Mg3Mn2O6 (R-3c)

The starting structure is that of Ca3Co2O6 (R-3c), with Co replaced by Mn, and Ca replaced by Mg.

VASP relaxed the atoms and the lattice in PBE+U, with PBE PAW potentials (O, Mg, Mn_pv), a 520 eV cutoff, Gaussian smearing of 0.05 eV, U = 3.9 eV on Mn d and 4×4×4 k-points along the computed cell's own vectors. r2SCAN was run once at that geometry, with no U, from the same starting spins. The spins are collinear and spin–orbit coupling is left out, so no moment has an orbital part. An atom's moment is the part within a sphere round it, so the atoms' moments needn't add up to the cell's. In a test, such moments on V to Ni lay typically 0.2 to 0.4 μB from measured ordered moments. In a test, a search of spin orders like the one below ended with antiparallel spins for three in four known antiferromagnets, and with parallel ones for seven in eight ferromagnets.

Computing times, on virtual CPUs of a shared server
Method | k-points | Work | Runs | Total CPU time
PBE+U (VASP) | 4×4×4 | 1 cell of 22 atoms, relaxed | 6 | 41 min
r2SCAN (VASP) | 4×4×4 | 1 cell of 22 atoms, fixed geometry | 1 | 18 min
A total includes any relaxation, mostly from another method's geometry, and further runs for band edges, spin states, other properties or references, whose cells and meshes can differ.

A machine-learned potential finds that the relaxed structure, once disturbed, distorts and gains about 60 meV per atom or more. The PBE+U formation energy is against the pure elements, each relaxed by the same method but with no U on Mn. It includes the fitted corrections of Wang et al. (2021) that the Materials Project uses: −0.687 eV for each O and −1.668 eV for each Mn. In a test on known compounds, such values lay typically 0.05 eV per atom from measured enthalpies, and over 0.18 in one case of ten. It doesn't show whether the crystal is stable against other compounds.

The crystal is trigonal (R-3c). Its 22-atom cell in POSCAR format:
Mg3Mn2O6
1.0
4.4133 2.548 3.4597
-4.4133 2.548 3.4597
0 -5.0961 3.4597
O Mg Mn
12 6 4
Direct
0.8053 0.4594 0.5453
0.5453 0.8053 0.4594
0.4594 0.5453 0.8053
0.0406 0.6947 0.9547
0.9547 0.0406 0.6947
0.6947 0.9547 0.0406
0.1947 0.5406 0.4547
0.4547 0.1947 0.5406
0.5406 0.4547 0.1947
0.9594 0.3053 0.0453
0.3053 0.0453 0.9594
0.0453 0.9594 0.3053
0.5807 0.25 0.9193
0.25 0.9193 0.5807
0.9193 0.5807 0.25
0.4193 0.75 0.0807
0.0807 0.4193 0.75
0.75 0.0807 0.4193
0 0 0
0.5 0.5 0.5
0.25 0.25 0.25
0.75 0.75 0.75

Spin moments in μB, in the same order of atoms:
PBE+U: 0.06 0.06 0.06 0.06 0.06 0.06 0.06 0.06 0.06 0.06 0.06 0.06 0.00 0.00 0.00 0.00 0.00 0.00 −3.03 −3.03 4.53 4.53
r2SCAN: 0.04 0.04 0.04 0.04 0.04 0.04 0.04 0.04 0.04 0.04 0.04 0.04 0.00 0.00 0.00 0.00 0.00 0.00 −2.80 −2.80 4.41 4.41

Property | Method and value
Net spin moment of the 22-atom cell | PBE+U gives 4.00 μB, r2SCAN gives 4.00 μB
Formation energy | PBE+U gives −2.356 eV/atom
Volume | PBE+U gives 10.61 Å³ per atom

In PBE+U the state given has antiparallel spins that don't cancel, and a gap at the computed k-points. Its spins started with sizes of 5 μB on Mn. The crystal was first relaxed from a start with parallel spins, and two other patterns of signs were then tried at that geometry. The lower lay 75 meV per atom of Mn below the first state, so it was relaxed in its turn and is the one given. The first had parallel spins, with a net moment of 16.00 μB for this cell. An order that wasn't tried may lie lower. The relaxation kept the symmetry of the atoms and their starting spins. Any distortions of under 0.02 Å were then averaged out.